Relaxed structures: HgSO4

Films of HgSO4 with (100) faces were cut to different thicknesses. Each has the bulk's composition, and bare surfaces. The in-plane lattice was held at the bulk's, and all atoms relaxed.

The (100) surface of HgSO4 (Pmn21), 6.6 Å film, relaxed in PBEsol:
12
Lattice="4.8205 0 0 0 4.8706 0 0 0 18.6358" pbc="T T F"
O 4.162 4.524 6.6
O 1.911 3.889 7.318
O 3.684 2.318 7.631
S 3.378 3.762 7.597
Hg 0.833 0.912 7.84
O 3.679 4.429 8.947
O 1.141 1.994 9.689
Hg 3.988 3.347 10.796
S 1.442 1.326 11.039
O 1.137 4.754 11.005
O 2.91 1.454 11.318
O 0.659 2.089 12.036

The (100) surface of HgSO4 (Pmn21), 9.8 Å film, relaxed in PBEsol:
18
Lattice="4.8205 0 0 0 4.8706 0 0 0 21.918" pbc="T T F"
O 4.079 4.47 6.523
O 3.546 2.268 7.522
O 1.859 3.95 7.451
S 3.34 3.742 7.571
Hg 0.705 0.996 7.781
O 3.833 4.319 8.89
O 0.92 1.997 9.773
S 1.537 1.301 10.959
O 3.014 1.494 10.959
Hg 3.848 3.633 10.959
O 1.274 4.719 10.959
O 0.92 1.997 12.145
O 3.833 4.319 13.028
Hg 0.705 0.996 14.137
S 3.34 3.742 14.347
O 3.546 2.268 14.396
O 1.859 3.95 14.467
O 4.079 4.47 15.395

The (100) surface of HgSO4 (Pmn21), 13.1 Å film, relaxed in PBEsol:
24
Lattice="4.8205 0 0 0 4.8706 0 0 0 25.2002" pbc="T T F"
O 4.101 4.451 6.541
O 3.569 2.252 7.545
O 1.879 3.928 7.457
S 3.36 3.725 7.592
Hg 0.728 0.975 7.766
O 3.842 4.311 8.909
O 0.956 1.987 9.744
S 1.556 1.3 10.939
O 1.341 4.707 10.917
O 3.022 1.54 11.003
Hg 3.916 3.667 11.003
O 0.859 1.953 12.105
O 3.962 4.388 13.095
Hg 0.905 1.232 14.197
O 1.798 3.975 14.197
O 3.479 2.272 14.283
S 3.265 3.735 14.261
O 3.865 4.422 15.456
O 0.979 1.875 16.291
Hg 4.092 3.41 17.434
S 1.461 1.29 17.608
O 2.941 1.493 17.743
O 1.251 4.687 17.655
O 0.72 2.015 18.659

The (100) surface of HgSO4 (Pmn21), 16.4 Å film, relaxed in PBEsol:
30
Lattice="4.8205 0 0 0 4.8706 0 0 0 28.4823" pbc="T T F"
O 4.087 4.469 6.528
O 3.56 2.268 7.532
O 1.868 3.944 7.452
S 3.35 3.742 7.579
Hg 0.717 0.991 7.77
O 3.835 4.324 8.896
O 0.929 1.979 9.766
O 1.323 4.691 10.922
S 1.538 1.283 10.955
O 3.006 1.52 11.002
Hg 3.902 3.638 10.972
O 0.854 1.932 12.128
O 3.944 4.347 13.066
Hg 0.849 1.231 14.241
O 3.42 2.232 14.241
S 3.261 3.706 14.241
O 1.804 3.997 14.241
O 3.944 4.347 15.417
O 0.854 1.932 16.354
S 1.538 1.283 17.527
O 3.006 1.52 17.48
Hg 3.902 3.638 17.51
O 1.323 4.691 17.561
O 0.929 1.979 18.716
O 3.835 4.324 19.586
Hg 0.717 0.991 20.712
S 3.35 3.742 20.903
O 3.56 2.268 20.95
O 1.868 3.944 21.031
O 4.087 4.469 21.955
